Relaxed structures: In4AlAs5

In In4AlAs5, a fraction x of the In atoms was replaced by Ga. Every composition used one cell of 20 atoms with 8 of these sites, and the atoms and the lattice relaxed.

Ga4AlAs5 (Cm), relaxed in PBE (VASP) (doubtful):
{"group": "Cm", "cell": {"a": 7.024, "b": 4.074, "c": 16.707, "beta": 97.95}, "sites": [["Al", "2a", 0.4498, 0, 0.3503], ["As", "2a", 0.0001, 0, 0.0001], ["As", "2a", 0.1001, 0.5, 0.8], ["As", "2a", 0.2004, 0, 0.5999], ["As", "2a", 0.2998, 0.5, 0.3992], ["As", "2a", 0.3999, 0, 0.2005], ["Ga", "2a", 0.0496, 0, 0.1501], ["Ga", "2a", 0.1499, 0.5, 0.9502], ["Ga", "2a", 0.25, 0, 0.75], ["Ga", "2a", 0.3502, 0.5, 0.5497]]}
